Relaxed structures: RhPt4

The outermost plane of Pt on both faces of a (110) film of RhPt4 was replaced by Co, Ni or Pd. The film has 10 atoms in its cell. They relaxed, at the in-plane lattice that an earlier step gave it.

A (110) film of RhPt4, about 9 Å thick ({210} on the underlying cubic axes), relaxed in PBEsol (VASP):
10
Lattice="3.8873 0 0 -1.9436 4.35 0 0 0 20.8214" pbc="T T F"
Pt 0 0.838 6.679
Pt 1.944 2.57 7.342
Rh 0 4.285 8.183
Pt 0 1.748 9.145
Pt 1.944 3.507 9.966
Pt 1.944 0.843 10.855
Pt 0 2.602 11.677
Rh 0 0.065 12.639
Pt 1.944 1.78 13.48
Pt 0 3.512 14.142

A (110) film of RhPt4, about 9 Å thick ({210} on the underlying cubic axes), with Co for the outermost Pt, spin-polarized, relaxed in PBEsol (VASP):
10
Lattice="3.8873 0 0 -1.9436 4.35 0 0 0 20.4628" pbc="T T F"
Co 0 0.742 6.651
Pt 1.944 2.534 7.206
Rh 0 4.281 7.935
Pt 0 1.736 8.908
Pt 1.944 3.499 9.82
Pt 1.944 0.851 10.643
Pt 0 2.614 11.555
Rh 0 0.069 12.528
Pt 1.944 1.816 13.257
Co 0 3.608 13.812

A (110) film of RhPt4, about 9 Å thick ({210} on the underlying cubic axes), with Ni for the outermost Pt, spin-polarized, relaxed in PBEsol (VASP):
10
Lattice="3.8873 0 0 -1.9436 4.35 0 0 0 20.4628" pbc="T T F"
Ni 0 0.776 6.671
Pt 1.944 2.539 7.235
Rh 0 4.285 7.979
Pt 0 1.732 8.936
Pt 1.944 3.501 9.81
Pt 1.944 0.849 10.653
Pt 0 2.618 11.527
Rh 0 0.065 12.484
Pt 1.944 1.811 13.228
Ni 0 3.574 13.792

A (110) film of RhPt4, about 9 Å thick ({210} on the underlying cubic axes), with Pd for the outermost Pt, relaxed in PBEsol (VASP):
10
Lattice="3.8873 0 0 -1.9436 4.35 0 0 0 20.4628" pbc="T T F"
Pd 0 0.827 6.446
Pt 1.944 2.551 7.236
Rh 0 4.27 8.023
Pt 0 1.721 8.94
Pt 1.944 3.495 9.808
Pt 1.944 0.855 10.655
Pt 0 2.629 11.523
Rh 0 0.08 12.44
Pt 1.944 1.799 13.226
Pd 0 3.523 14.017
